Relaxed structures: Sc3AlN

In Sc3AlN, one Al atom in 7 was replaced by Fe, Zn or Sb. All runs used one cell of 35 atoms, in which the atoms and the lattice relaxed.

Fe substituting for Al in Sc3AlN (Pm-3m), 1 in 7, spin-polarized, relaxed in PBEsol (VASP):
{"group": "R-3", "cell": {"a": 16.363, "c": 7.574}, "sites": [["Al", "18f", 0.0479, 0.2389, 0.6646], ["Fe", "3a", 0, 0, 0], ["N", "3b", 0, 0, 0.5], ["N", "18f", 0.0478, 0.2388, 0.1668], ["Sc", "9e", 0, 0.5, 0], ["Sc", "18f", 0.0227, 0.1168, 0.3276], ["Sc", "18f", 0.0232, 0.6182, 0.336], ["Sc", "18f", 0.0693, 0.8597, 0.0018]]}

Zn substituting for Al in Sc3AlN (Pm-3m), 1 in 7, relaxed in PBEsol (VASP):
{"group": "R-3", "cell": {"a": 16.361, "c": 7.575}, "sites": [["Al", "18f", 0.0477, 0.2381, 0.6664], ["N", "3b", 0, 0, 0.5], ["N", "18f", 0.0476, 0.2379, 0.1665], ["Sc", "9e", 0, 0.5, 0], ["Sc", "18f", 0.0237, 0.1187, 0.3325], ["Sc", "18f", 0.0237, 0.6187, 0.334], ["Sc", "18f", 0.0711, 0.8577, 0.0002], ["Zn", "3a", 0, 0, 0]]}

Sb substituting for Al in Sc3AlN (Pm-3m), 1 in 7, relaxed in PBEsol (VASP):
{"group": "R-3", "cell": {"a": 16.377, "c": 7.581}, "sites": [["Al", "18f", 0.0476, 0.2381, 0.667], ["N", "3b", 0, 0, 0.5], ["N", "18f", 0.0476, 0.2381, 0.1666], ["Sb", "3a", 0, 0, 0], ["Sc", "9e", 0, 0.5, 0], ["Sc", "18f", 0.024, 0.6193, 0.3327], ["Sc", "18f", 0.0242, 0.1201, 0.3362], ["Sc", "18f", 0.0722, 0.8558, 0.9997]]}
